Relaxed structures: BaRu2As2

Films of BaRu2As2 with (101) faces were cut to different thicknesses. Each has the bulk's composition, and bare surfaces. Indices refer to the conventional cell of the ordered crystal (I4/mmm). The in-plane lattice was held at the bulk's, and all atoms relaxed.

The (101) surface of BaRu2As2 (I4/mmm), 3.9 Å film, relaxed in PBEsol (GPAW):
5
Lattice="4.1479 0 0 -2.0739 6.3997 0 0 0 15.7611" pbc="T T F"
As 2.074 1.156 6.416
Ru 0 2.154 7.029
Ba 2.074 5.046 7.881
Ru 2.074 1.538 8.732
As 0 2.536 9.345

The (101) surface of BaRu2As2 (I4/mmm), 7.8 Å film, relaxed in PBEsol (GPAW):
10
Lattice="4.1479 0 0 -2.0739 6.3997 0 0 0 19.6813" pbc="T T F"
As 2.074 1.29 6.51
Ru 0 2.28 7.077
Ba 2.074 5.147 7.667
Ru 2.074 1.569 8.901
As 0 2.75 9.404
As 0 5.988 10.277
Ru 0 0.769 10.78
Ba 2.074 3.591 12.014
Ru 2.074 0.058 12.604
As 0 1.048 13.171

The (101) surface of BaRu2As2 (I4/mmm), 11.8 Å film, relaxed in PBEsol (GPAW):
15
Lattice="4.1479 0 0 -2.0739 6.3997 0 0 0 23.6014" pbc="T T F"
As 2.074 1.172 6.49
Ru 0 2.176 7.028
Ba 2.074 5.136 7.726
Ru 2.074 1.533 8.875
As 0 2.728 9.327
As 0 6.073 10.408
Ru 0 0.835 10.822
Ba 2.074 3.692 11.801
Ru 2.074 0.15 12.78
As 0 1.311 13.194
As 0 4.656 14.275
Ru 2.074 5.851 14.726
Ba 2.074 2.247 15.876
Ru 0 5.208 16.573
As 2.074 6.212 17.112
